Crystal record: LiNiVF6 (P42nm)

The starting structure is that of LiNiRhF6 (P42nm), with Rh replaced by V.

VASP relaxed the atoms and the lattice in PBE+U, with PBE PAW potentials (Li_sv, F, V_pv, Ni_pv), a 520 eV cutoff, Gaussian smearing of 0.05 eV, U = 3.25 eV on V d, U = 6.2 eV on Ni d and 5×5×3 k-points along the computed cell's own vectors. r2SCAN was run once at that geometry, with no U, from the same starting spins. The spins are collinear and spin–orbit coupling is left out, so no moment has an orbital part. An atom's moment is the part within a sphere round it, so the atoms' moments needn't add up to the cell's. In a test, such moments on V to Ni lay typically 0.2 to 0.4 μB from measured ordered moments. In a test, a search of spin orders like the one below ended with antiparallel spins for three in four known antiferromagnets, and with parallel ones for seven in eight ferromagnets.

Computing times, on virtual CPUs of a shared Intel Xeon server
Method | k-points | Work | Runs | Total CPU time
PBE+U (VASP) | 5×5×3 | 1 cell of 18 atoms, relaxed | 6 | 55 min
r2SCAN (VASP) | 5×5×3 | 1 cell of 18 atoms, fixed geometry | 1 | 32 min
A total includes any relaxation, mostly from another method's geometry, and further runs for band edges, spin states, other properties or references, whose cells and meshes can differ.

The PBE+U formation energy is against the pure elements, each relaxed by the same method but with no U on V or Ni. It includes the fitted corrections of Wang et al. (2021) that the Materials Project uses: −0.462 eV for each F, −1.700 eV for each V and −2.541 eV for each Ni. In a test on known compounds, such values lay typically 0.05 eV per atom from measured enthalpies, and over 0.18 in one case of ten. It doesn't show whether the crystal is stable against other compounds.

The crystal is tetragonal (P42nm). Its 18-atom cell in JSON:
{"lattice_angstrom": [[4.7032, 0.0, 0.0], [0.0, 4.7032, 0.0], [0.0, 0.0, 9.2596]], "species": ["Li", "Li", "F", "F", "F", "F", "F", "F", "F", "F", "F", "F", "F", "F", "V", "V", "Ni", "Ni"], "fractional": [[0.5, 0.5, 0.5006], [0.0, 0.0, 0.0006], [0.194, 0.806, 0.4964], [0.806, 0.194, 0.4964], [0.306, 0.306, 0.9964], [0.694, 0.694, 0.9964], [0.1968, 0.8032, 0.1712], [0.8032, 0.1968, 0.1712], [0.3032, 0.3032, 0.6712], [0.6968, 0.6968, 0.6712], [0.796, 0.204, 0.832], [0.204, 0.796, 0.832], [0.704, 0.704, 0.332], [0.296, 0.296, 0.332], [0.5, 0.5, 0.8326], [0.0, 0.0, 0.3326], [0.5, 0.5, 0.1676], [0.0, 0.0, 0.6676]]}

Spin moments in μB, in the same order of atoms:
PBE+U: 0.00 0.00 −0.02 −0.02 −0.02 −0.02 −0.02 −0.02 −0.02 −0.02 −0.02 −0.02 −0.02 −0.02 1.89 1.89 −1.84 −1.84
r2SCAN: 0.00 0.00 −0.03 −0.03 −0.03 −0.03 −0.02 −0.02 −0.02 −0.02 −0.04 −0.04 −0.04 −0.04 1.84 1.84 −1.76 −1.76

Net spin moment of the 18-atom cell: PBE+U gives 0.00 μB, r2SCAN gives 0.00 μB
Formation energy: PBE+U gives −2.949 eV/atom
Volume: PBE+U gives 11.38 Å³ per atom

In PBE+U the state given has antiparallel spins that cancel, and a gap at the computed k-points. Its spins started with sizes of 3 μB on V and 3 μB on Ni. The crystal was first relaxed from a start with parallel spins, and two other patterns of signs were then tried at that geometry. The lower lay 7 meV per atom of Ni or V below the first state, so it was relaxed in its turn and is the one given. The first had parallel spins, with a net moment of 8.00 μB for this cell. So small a difference leaves the true order open. The relaxation kept the symmetry of the atoms and their starting spins. Any distortions of under 0.02 Å were then averaged out.